Trigonal In5Al2P5Sb2 from first principles

This crystal was built from In5Al2As5Sb2 (R3m; itself made from InAs by substitution) by replacing As by P.

We optimised the atoms and lattice with plane-wave r2SCAN in VASP, keeping the symmetry. For comparison we relaxed it with PBEsol (VASP) and the machine-learned potential PET-OMat-S.

Computing times, on virtual CPUs of a shared Intel Xeon server
Method | k-points | One run
r2SCAN (VASP) | 6×6×6 | 2.9 min on 12 CPUs
PBEsol (VASP) | 6×6×6 | 2.9 min on 6 CPUs
TPSS (VASP) | 6×6×6 | 19 min on 6 CPUs
PET-OMat-S | n/a | under 1 s on 1 CPU
One run is the wall time to compute the 14-atom cell from scratch, at fixed geometry with those k-points, plus any analysis of its bands, orbitals and charges, which differs between methods.

The formation energy's elemental references include orthorhombic P.

The crystal is trigonal (R3m). Its primitive cell in extended XYZ format, in Å:
14
Lattice="-2.1105 3.6554 0 2.1105 3.6554 0 -2.1105 -1.2185 -24.189" pbc="T T T"
Al -2.11 3.655 -7.799
Al -2.11 1.218 -14.778
P 0 2.437 -3.739
P 0 4.874 -7.15
P -2.11 3.655 -10.155
P -2.11 1.218 -17.136
P -2.11 3.655 -20.527
In 0 2.437 -1.204
In 0 4.874 -4.576
In 0 2.437 -10.991
In -2.11 3.655 -17.968
In 0 2.437 -21.358
Sb 0 2.437 -24.176
Sb 0 2.437 -13.813

Formation energy (eV/atom): r2SCAN gives −0.341, PBEsol gives −0.182, PET-OMat-S gives −0.220
Volume per atom (Å³): r2SCAN gives 26.66, PBEsol gives 26.36, PET-OMat-S gives 27.34
Bulk modulus (GPa): PET-OMat-S gives 54

It has no band gap in r2SCAN. The tight-binding model GFN1-xTB has no result, as it failed a test of convergence.

At 0 K, PET-OMat-S finds no imaginary vibration in a supercell of 56 atoms.